Crystal record: NiCuAl (Fmmm)

This crystal was modelled from CoCuAl (Fmmm; itself made from Al2Cu by substitution) by replacing Co by Ni.

The geometry is from PBEsol (VASP, 500 eV cutoff) under symmetry constraints.

Computing times, on virtual CPUs of a shared server
Method | k-points | One run
PBEsol (VASP) | 10×10×10 | 2.1 min on 2 CPUs
One run is the wall time to compute the 6-atom cell from scratch, at fixed geometry with those k-points, plus any analysis of its bands, orbitals and charges, which differs between methods.

A machine-learned potential finds that this structure, once disturbed, distorts and gains at least 307 meV per atom. The density of states is a broadened average over interpolated bands, and can be 20% or more from the value at the Fermi level itself. The properties listed below are for a state with no moment on Ni.

The crystal is orthorhombic (Fmmm). Its primitive cell in JSON:
{"lattice_angstrom": [[0.0, 3.7345, 4.3544], [2.3208, 0.0, 4.3544], [2.3208, 3.7345, 0.0]], "species": ["Al", "Al", "Ni", "Ni", "Cu", "Cu"], "fractional": [[0.3586, 0.3586, 0.6414], [0.6414, 0.6414, 0.3586], [0.1751, 0.8249, 0.1751], [0.8249, 0.1751, 0.8249], [0.25, 0.25, 0.25], [0.75, 0.75, 0.75]]}

Property | PBEsol
Formation energy (eV/atom) | −0.049
Volume per atom (Å³) | 12.58
Density of states at E_F (states/eV per atom) | 0.44

It has no band gap in PBEsol, and the states at the Fermi level are mainly Ni d. The machine-learned potential MACE-MPA-0 has no result, as it relaxes the parent to another structure. The force field EAM has no result, as it relaxes the crystal to another structure.